Relaxed structures: Ge2SSe

In Ge2SSe at 1.5 GPa, every Ge atom was replaced by Cd, Sn or Pb. Each began in the structure of Ge2SSe, and the atoms and the lattice relaxed at 1.5 GPa within its symmetry.

Cd2SSe (Pmmn), at 1.5 GPa, relaxed in rVV10:
{"group": "Pmmn", "origin": 2, "cell": {"a": 3.97, "b": 3.971, "c": 11.216}, "sites": [["Cd", "2b", 0.25, 0.75, 0.1338], ["Cd", "2b", 0.25, 0.75, 0.6186], ["S", "2b", 0.25, 0.75, 0.3787], ["Se", "2b", 0.25, 0.75, 0.8721]]}

Sn2SSe (Pmn21), at 1.5 GPa, relaxed in rVV10:
{"group": "Pmn2_1", "cell": {"a": 4.131, "b": 11.483, "c": 4.42}, "sites": [["S", "2a", 0, 0.398, 0.0211], ["Se", "2a", 0, 0.8931, 0.4644], ["Sn", "2a", 0, 0.1368, 0.3909], ["Sn", "2a", 0, 0.6264, 0.1236]]}

Pb2SSe (Pmmn), at 1.5 GPa, relaxed in rVV10:
{"group": "Pmmn", "origin": 2, "cell": {"a": 4.296, "b": 4.299, "c": 12.191}, "sites": [["Pb", "2a", 0.25, 0.25, 0.1305], ["Pb", "2a", 0.25, 0.25, 0.6205], ["S", "2a", 0.25, 0.25, 0.3769], ["Se", "2a", 0.25, 0.25, 0.8741]]}
